Relaxed structures: Ge8S3Se4Te

Shear strain was applied to Ge8S3Se4Te between [001] and [010]. The strain is the decrease of the right angle between them, in hundredths of a radian. Indices refer to the conventional cell of the ordered crystal (Pm). Only the atoms relaxed in the strained cells.

Ge8S3Se4Te (Pm), +1.5% shear strain between [001] and [010], relaxed in rev-vdW-DF2 (VASP):
16
Lattice="-0.0586 -0.0005 -8.7644 0.0289 3.8581 0 10.9806 0.0825 -0.0076" pbc="T T T"
Se 7.088 0.071 -8.73
Ge 9.635 3.917 -8.176
Ge 4.091 3.866 -6.871
Se 1.509 0.02 -6.58
S 9.324 1.992 -6.595
Ge 6.934 2.004 -6.019
Ge 1.274 1.951 -4.849
S 7.198 0.072 -4.437
Se 3.832 1.938 -4.383
Ge 9.622 3.919 -3.984
Ge 3.997 3.866 -2.647
S 1.562 0.018 -2.241
Se 9.423 1.992 -2.243
Ge 6.891 2.005 -1.697
Ge 1.242 1.952 -0.673
Te 3.984 1.939 -0.05

Ge8S3Se4Te (Pm), +3% shear strain between [001] and [010], relaxed in rev-vdW-DF2 (VASP):
16
Lattice="-0.0586 -0.001 -8.7644 0.0578 3.8581 0 10.9806 0.1649 -0.0076" pbc="T T T"
Se 7.09 0.149 -8.729
Ge 9.665 3.983 -8.175
Ge 4.115 3.862 -6.871
Se 1.506 0.034 -6.579
S 9.339 2.061 -6.594
Ge 6.95 2.092 -6.02
Ge 1.29 1.968 -4.847
S 7.198 0.154 -4.437
Se 3.848 1.937 -4.384
Ge 9.65 3.985 -3.984
Ge 4.027 3.862 -2.648
S 1.563 0.032 -2.242
Se 9.437 2.06 -2.243
Ge 6.907 2.089 -1.697
Ge 1.257 1.969 -0.675
Te 3.996 1.94 -0.051

Ge8S3Se4Te (Pm), +4.5% shear strain between [001] and [010], relaxed in rev-vdW-DF2 (VASP):
16
Lattice="-0.0586 -0.0015 -8.7644 0.0867 3.8581 -0.0001 10.9806 0.2474 -0.0076" pbc="T T T"
Se 7.093 0.219 -8.728
Ge 9.696 4.039 -8.173
Ge 4.141 3.87 -6.872
Se 1.505 0.059 -6.579
S 9.355 2.122 -6.591
Ge 6.965 2.166 -6.02
Ge 1.308 1.997 -4.846
S 7.197 0.224 -4.436
Se 3.865 1.947 -4.386
Ge 9.676 4.041 -3.984
Ge 4.055 3.87 -2.649
S 1.561 0.052 -2.244
Se 9.45 2.119 -2.243
Ge 6.922 2.163 -1.696
Ge 1.271 1.996 -0.676
Te 4.008 1.95 -0.052
